Relaxed structures: Hf4Se7Te

In Hf4Se7Te, one Se atom in 21 (site 4 of 7) was replaced by P, Cl or I. All runs used one cell of 36 atoms, in which the atoms and the lattice relaxed.

P substituting for Se (site 4 of 7) in Hf4Se7Te (P3m1), 1 in 21, relaxed in r2SCAN+D3(BJ) (VASP):
{"group": "P31m", "cell": {"a": 6.517, "c": 24.845}, "sites": [["Hf", "3c", 0, 0.6666, 0.5038], ["Hf", "3c", 0, 0.6667, 0.256], ["Hf", "3c", 0, 0.6667, 0.9888], ["Hf", "3c", 0, 0.6768, 0.745], ["P", "1a", 0, 0, 0.6885], ["Se", "1a", 0, 0, 0.1936], ["Se", "1a", 0, 0, 0.4414], ["Se", "1a", 0, 0, 0.9288], ["Se", "2b", "1/3", "2/3", 0.1936], ["Se", "2b", "1/3", "2/3", 0.4414], ["Se", "2b", "1/3", "2/3", 0.6842], ["Se", "2b", "1/3", "2/3", 0.9288], ["Se", "3c", 0, 0.3324, 0.5658], ["Se", "3c", 0, 0.3333, 0.318], ["Se", "3c", 0, 0.3377, 0.8086], ["Te", "3c", 0, 0.3334, 0.0644]]}

P substituting for Se (site 4 of 7) in Hf4Se7Te (P3m1), 1 in 21, relaxed in rev-vdW-DF2 (VASP):
{"group": "P31m", "cell": {"a": 6.493, "c": 24.722}, "sites": [["Hf", "3c", 0, 0.6665, 0.5037], ["Hf", "3c", 0, 0.6667, 0.2558], ["Hf", "3c", 0, 0.6668, 0.9893], ["Hf", "3c", 0, 0.6769, 0.7449], ["P", "1a", 0, 0, 0.6868], ["Se", "1a", 0, 0, 0.1918], ["Se", "1a", 0, 0, 0.4397], ["Se", "1a", 0, 0, 0.9276], ["Se", "2b", "1/3", "2/3", 0.1918], ["Se", "2b", "1/3", "2/3", 0.4397], ["Se", "2b", "1/3", "2/3", 0.6827], ["Se", "2b", "1/3", "2/3", 0.9277], ["Se", "3c", 0, 0.3322, 0.5672], ["Se", "3c", 0, 0.3333, 0.3194], ["Se", "3c", 0, 0.3384, 0.8102], ["Te", "3c", 0, 0.3334, 0.0663]]}

Cl substituting for Se (site 4 of 7) in Hf4Se7Te (P3m1), 1 in 21, relaxed in r2SCAN+D3(BJ) (VASP):
{"group": "P31m", "cell": {"a": 6.501, "c": 25.16}, "sites": [["Cl", "1a", 0, 0, 0.3095], ["Hf", "3c", 0, 0.6487, 0.252], ["Hf", "3c", 0, 0.6666, 0.0091], ["Hf", "3c", 0, 0.6666, 0.4988], ["Hf", "3c", 0, 0.6667, 0.7446], ["Se", "1a", 0, 0, 0.0689], ["Se", "1a", 0, 0, 0.5603], ["Se", "1a", 0, 0, 0.8064], ["Se", "2b", "1/3", "2/3", 0.069], ["Se", "2b", "1/3", "2/3", 0.316], ["Se", "2b", "1/3", "2/3", 0.5602], ["Se", "2b", "1/3", "2/3", 0.8064], ["Se", "3c", 0, 0.3263, 0.1914], ["Se", "3c", 0, 0.333, 0.437], ["Se", "3c", 0, 0.3333, 0.6831], ["Te", "3c", 0, 0.3333, 0.9347]]}

Cl substituting for Se (site 4 of 7) in Hf4Se7Te (P3m1), 1 in 21, relaxed in rev-vdW-DF2 (VASP):
{"group": "P31m", "cell": {"a": 6.482, "c": 25.031}, "sites": [["Cl", "1a", 0, 0, 0.6897], ["Hf", "3c", 0, 0.6493, 0.7482], ["Hf", "3c", 0, 0.6666, 0.9913], ["Hf", "3c", 0, 0.6666, 0.501], ["Hf", "3c", 0, 0.6667, 0.255], ["Se", "1a", 0, 0, 0.1918], ["Se", "1a", 0, 0, 0.438], ["Se", "1a", 0, 0, 0.93], ["Se", "2b", "1/3", "2/3", 0.1918], ["Se", "2b", "1/3", "2/3", 0.438], ["Se", "2b", "1/3", "2/3", 0.6828], ["Se", "2b", "1/3", "2/3", 0.9298], ["Se", "3c", 0, 0.3264, 0.8103], ["Se", "3c", 0, 0.3331, 0.5643], ["Se", "3c", 0, 0.3333, 0.3181], ["Te", "3c", 0, 0.3333, 0.0671]]}

I substituting for Se (site 4 of 7) in Hf4Se7Te (P3m1), 1 in 21, relaxed in r2SCAN+D3(BJ) (VASP):
{"group": "P31m", "cell": {"a": 6.527, "c": 25.369}, "sites": [["Hf", "3c", 0, 0.6447, 0.2473], ["Hf", "3c", 0, 0.6665, 0.0074], ["Hf", "3c", 0, "2/3", 0.7455], ["Hf", "3c", 0, 0.6669, 0.5022], ["I", "1a", 0, 0, 0.3213], ["Se", "1a", 0, 0, 0.0664], ["Se", "1a", 0, 0, 0.5628], ["Se", "1a", 0, 0, 0.8065], ["Se", "2b", "1/3", "2/3", 0.0666], ["Se", "2b", "1/3", "2/3", 0.3109], ["Se", "2b", "1/3", "2/3", 0.5628], ["Se", "2b", "1/3", "2/3", 0.8065], ["Se", "3c", 0, 0.3224, 0.1878], ["Se", "3c", 0, 0.3333, 0.6847], ["Se", "3c", 0, 0.3346, 0.441], ["Te", "3c", 0, 0.3333, 0.9338]]}

I substituting for Se (site 4 of 7) in Hf4Se7Te (P3m1), 1 in 21, relaxed in rev-vdW-DF2 (VASP):
{"group": "P31m", "cell": {"a": 6.507, "c": 25.23}, "sites": [["Hf", "3c", 0, 0.333, 0.5022], ["Hf", "3c", 0, "1/3", 0.7458], ["Hf", "3c", 0, 0.3335, 0.0071], ["Hf", "3c", 0, 0.3546, 0.2474], ["I", "1a", 0, 0, 0.3222], ["Se", "1a", 0, 0, 0.0676], ["Se", "1a", 0, 0, 0.5644], ["Se", "1a", 0, 0, 0.8083], ["Se", "2b", "1/3", "2/3", 0.0678], ["Se", "2b", "1/3", "2/3", 0.3124], ["Se", "2b", "1/3", "2/3", 0.5644], ["Se", "2b", "1/3", "2/3", 0.8083], ["Se", "3c", 0, 0.6651, 0.4396], ["Se", "3c", 0, 0.6667, 0.6835], ["Se", "3c", 0, 0.6775, 0.1863], ["Te", "3c", 0, 0.6667, 0.9321]]}
